Relaxed structures: Ti5Ga2Sn

In Ti5Ga2Sn, one Sn atom in 4 was replaced by Ge or Sb. All runs used one cell of 32 atoms, in which the atoms and the lattice relaxed.

Ti5Ga2Sn (Fmmm), relaxed in r2SCAN:
{"group": "Fmmm", "cell": {"a": 9.708, "b": 9.746, "c": 11.613}, "sites": [["Ga", "8g", 0.1413, 0, 0.5], ["Ga", "8h", 0, 0.1375, 0], ["Sn", "8f", 0.25, 0.25, 0.25], ["Ti", "8e", 0.25, 0.25, 0], ["Ti", "16m", 0, 0.1591, 0.351], ["Ti", "16n", 0.1528, 0, 0.1543]]}

Ti5Ga2Sn (Fmmm), relaxed in r2SCAN+SOC:
{"group": "Fmmm", "cell": {"a": 9.711, "b": 9.745, "c": 11.607}, "sites": [["Ga", "8g", 0.1433, 0, 0.5], ["Ga", "8h", 0, 0.1363, 0], ["Sn", "8f", 0.25, 0.25, 0.25], ["Ti", "8e", 0.25, 0.25, 0], ["Ti", "16m", 0, 0.1609, 0.3526], ["Ti", "16n", 0.1505, 0, 0.1561]]}

Ti5Ga2Sn (Fmmm), relaxed in HSE06:
{"group": "Fmmm", "cell": {"a": 9.715, "b": 9.787, "c": 11.471}, "sites": [["Ga", "8g", 0.1465, 0, 0.5], ["Ga", "8h", 0, 0.1342, 0], ["Sn", "8f", 0.25, 0.25, 0.25], ["Ti", "8e", 0.25, 0.25, 0], ["Ti", "16m", 0, 0.1652, 0.3552], ["Ti", "16n", 0.1444, 0, 0.1621]]}

Ti5Ga2Sn (Fmmm), relaxed in HSEsol:
{"group": "Fmmm", "cell": {"a": 9.624, "b": 9.704, "c": 11.371}, "sites": [["Ga", "8g", 0.1463, 0, 0.5], ["Ga", "8h", 0, 0.1342, 0], ["Sn", "8f", 0.25, 0.25, 0.25], ["Ti", "8e", 0.25, 0.25, 0], ["Ti", "16m", 0, 0.1648, 0.3551], ["Ti", "16n", 0.145, 0, 0.1617]]}

Ge substituting for Sn in Ti5Ga2Sn (Fmmm), 1 in 4, relaxed in r2SCAN:
{"group": "C222", "cell": {"a": 9.668, "b": 11.551, "c": 9.689}, "sites": [["Ga", "4k", 0.25, 0.25, 0.6138], ["Ga", "4k", 0.25, 0.25, 0.8891], ["Ga", "8l", 0.1104, 0.2472, 0.249], ["Ge", "2b", 0, 0.5, 0], ["Sn", "2a", 0, 0, 0], ["Sn", "2c", 0, 0.5, 0.5], ["Sn", "2d", 0, 0, 0.5], ["Ti", "4g", 0, 0.2544, 0], ["Ti", "4h", 0, 0.2502, 0.5], ["Ti", "8l", 0.0921, 0.404, 0.7585], ["Ti", "8l", 0.0975, 0.0953, 0.7508], ["Ti", "8l", 0.2416, 0.4031, 0.0901], ["Ti", "8l", 0.2492, 0.3998, 0.4074]]}

Ge substituting for Sn in Ti5Ga2Sn (Fmmm), 1 in 4, relaxed in PBEsol:
{"group": "C222", "cell": {"a": 9.605, "b": 11.433, "c": 9.623}, "sites": [["Ga", "4k", 0.25, 0.25, 0.6128], ["Ga", "4k", 0.25, 0.25, 0.89], ["Ga", "8l", 0.1101, 0.2471, 0.249], ["Ge", "2b", 0, 0.5, 0], ["Sn", "2a", 0, 0, 0], ["Sn", "2c", 0, 0.5, 0.5], ["Sn", "2d", 0, 0, 0.5], ["Ti", "4g", 0, 0.2548, 0], ["Ti", "4h", 0, 0.2502, 0.5], ["Ti", "8l", 0.0917, 0.4044, 0.7582], ["Ti", "8l", 0.0971, 0.095, 0.7507], ["Ti", "8l", 0.2416, 0.4044, 0.0911], ["Ti", "8l", 0.2491, 0.4011, 0.4066]]}

Ge substituting for Sn in Ti5Ga2Sn (Fmmm), 1 in 4, relaxed in r2SCAN+SOC:
{"group": "C222", "cell": {"a": 9.671, "b": 11.532, "c": 9.706}, "sites": [["Ga", "4k", 0.25, 0.25, 0.6155], ["Ga", "4k", 0.25, 0.25, 0.8874], ["Ga", "8l", 0.1081, 0.2474, 0.249], ["Ge", "2b", 0, 0.5, 0], ["Sn", "2a", 0, 0, 0], ["Sn", "2c", 0, 0.5, 0.5], ["Sn", "2d", 0, 0, 0.5], ["Ti", "4g", 0, 0.2545, 0], ["Ti", "4h", 0, 0.2501, 0.5], ["Ti", "8l", 0.0955, 0.4067, 0.7586], ["Ti", "8l", 0.1005, 0.0928, 0.7507], ["Ti", "8l", 0.242, 0.4008, 0.0872], ["Ti", "8l", 0.2495, 0.3974, 0.4102]]}

Ge substituting for Sn in Ti5Ga2Sn (Fmmm), 1 in 4, relaxed in HSE06:
{"group": "C222", "cell": {"a": 9.675, "b": 11.4, "c": 9.746}, "sites": [["Ga", "4k", 0.25, 0.25, 0.6168], ["Ga", "4k", 0.25, 0.25, 0.8852], ["Ga", "8l", 0.1053, 0.2471, 0.2491], ["Ge", "2b", 0, 0.5, 0], ["Sn", "2a", 0, 0, 0], ["Sn", "2c", 0, 0.5, 0.5], ["Sn", "2d", 0, 0, 0.5], ["Ti", "4g", 0, 0.2552, 0], ["Ti", "4h", 0, 0.25, 0.5], ["Ti", "8l", 0.1015, 0.4118, 0.7589], ["Ti", "8l", 0.1065, 0.0869, 0.7507], ["Ti", "8l", 0.2426, 0.398, 0.083], ["Ti", "8l", 0.2495, 0.3953, 0.4142]]}

Ge substituting for Sn in Ti5Ga2Sn (Fmmm), 1 in 4, relaxed in HSEsol:
{"group": "C222", "cell": {"a": 9.59, "b": 11.294, "c": 9.666}, "sites": [["Ga", "4k", 0.25, 0.25, 0.617], ["Ga", "4k", 0.25, 0.25, 0.885], ["Ga", "8l", 0.1052, 0.2472, 0.2491], ["Ge", "2b", 0, 0.5, 0], ["Sn", "2a", 0, 0, 0], ["Sn", "2c", 0, 0.5, 0.5], ["Sn", "2d", 0, 0, 0.5], ["Ti", "4g", 0, 0.2551, 0], ["Ti", "4h", 0, 0.25, 0.5], ["Ti", "8l", 0.1014, 0.4119, 0.7587], ["Ti", "8l", 0.1062, 0.0869, 0.7506], ["Ti", "8l", 0.2428, 0.3979, 0.083], ["Ti", "8l", 0.2496, 0.3951, 0.4143]]}

Sb substituting for Sn in Ti5Ga2Sn (Fmmm), 1 in 4, relaxed in r2SCAN:
{"group": "C222", "cell": {"a": 9.695, "b": 11.649, "c": 9.712}, "sites": [["Ga", "4k", 0.25, 0.25, 0.6116], ["Ga", "4k", 0.25, 0.25, 0.8881], ["Ga", "8l", 0.1104, 0.2494, 0.25], ["Sb", "2b", 0, 0.5, 0], ["Sn", "2a", 0, 0, 0], ["Sn", "2c", 0, 0.5, 0.5], ["Sn", "2d", 0, 0, 0.5], ["Ti", "4g", 0, 0.2501, 0], ["Ti", "4h", 0, 0.2501, 0.5], ["Ti", "8l", 0.0941, 0.4021, 0.7507], ["Ti", "8l", 0.0952, 0.0972, 0.7504], ["Ti", "8l", 0.2493, 0.4004, 0.092], ["Ti", "8l", 0.2497, 0.4006, 0.4072]]}

Sb substituting for Sn in Ti5Ga2Sn (Fmmm), 1 in 4, relaxed in PBEsol:
{"group": "C222", "cell": {"a": 9.632, "b": 11.522, "c": 9.646}, "sites": [["Ga", "4k", 0.25, 0.25, 0.6106], ["Ga", "4k", 0.25, 0.25, 0.8891], ["Ga", "8l", 0.1101, 0.2495, 0.2501], ["Sb", "2b", 0, 0.5, 0], ["Sn", "2a", 0, 0, 0], ["Sn", "2c", 0, 0.5, 0.5], ["Sn", "2d", 0, 0, 0.5], ["Ti", "4g", 0, 0.2502, 0], ["Ti", "4h", 0, 0.2501, 0.5], ["Ti", "8l", 0.0938, 0.4026, 0.7507], ["Ti", "8l", 0.0948, 0.0968, 0.7504], ["Ti", "8l", 0.2493, 0.4018, 0.093], ["Ti", "8l", 0.2497, 0.402, 0.4062]]}

Sb substituting for Sn in Ti5Ga2Sn (Fmmm), 1 in 4, relaxed in r2SCAN+SOC:
{"group": "C222", "cell": {"a": 9.695, "b": 11.638, "c": 9.713}, "sites": [["Ga", "4k", 0.25, 0.25, 0.6117], ["Ga", "4k", 0.25, 0.25, 0.888], ["Ga", "8l", 0.1094, 0.2495, 0.25], ["Sb", "2b", 0, 0.5, 0], ["Sn", "2a", 0, 0, 0], ["Sn", "2c", 0, 0.5, 0.5], ["Sn", "2d", 0, 0, 0.5], ["Ti", "4g", 0, 0.2501, 0], ["Ti", "4h", 0, 0.2501, 0.5], ["Ti", "8l", 0.0954, 0.403, 0.7507], ["Ti", "8l", 0.0964, 0.0964, 0.7504], ["Ti", "8l", 0.2494, 0.4, 0.0915], ["Ti", "8l", 0.2497, 0.4001, 0.4075]]}

Sb substituting for Sn in Ti5Ga2Sn (Fmmm), 1 in 4, relaxed in HSE06:
{"group": "C222", "cell": {"a": 9.686, "b": 11.484, "c": 9.754}, "sites": [["Ga", "4k", 0.25, 0.25, 0.6143], ["Ga", "4k", 0.25, 0.25, 0.8852], ["Ga", "8l", 0.105, 0.2494, 0.2497], ["Sb", "2b", 0, 0.5, 0], ["Sn", "2a", 0, 0, 0], ["Sn", "2c", 0, 0.5, 0.5], ["Sn", "2d", 0, 0, 0.5], ["Ti", "4g", 0, 0.2506, 0], ["Ti", "4h", 0, 0.25, 0.5], ["Ti", "8l", 0.1026, 0.4099, 0.7506], ["Ti", "8l", 0.1039, 0.0892, 0.7502], ["Ti", "8l", 0.249, 0.397, 0.0861], ["Ti", "8l", 0.2497, 0.3967, 0.413]]}

Sb substituting for Sn in Ti5Ga2Sn (Fmmm), 1 in 4, relaxed in HSEsol:
{"group": "C222", "cell": {"a": 9.604, "b": 11.402, "c": 9.676}, "sites": [["Ga", "4k", 0.25, 0.25, 0.6148], ["Ga", "4k", 0.25, 0.25, 0.8848], ["Ga", "8l", 0.1052, 0.249, 0.2497], ["Sb", "2b", 0, 0.5, 0], ["Sn", "2a", 0, 0, 0], ["Sn", "2c", 0, 0.5, 0.5], ["Sn", "2d", 0, 0, 0.5], ["Ti", "4g", 0, 0.2505, 0], ["Ti", "4h", 0, 0.25, 0.5], ["Ti", "8l", 0.102, 0.4094, 0.7504], ["Ti", "8l", 0.1038, 0.0892, 0.7501], ["Ti", "8l", 0.249, 0.3965, 0.0856], ["Ti", "8l", 0.2495, 0.3961, 0.4136]]}
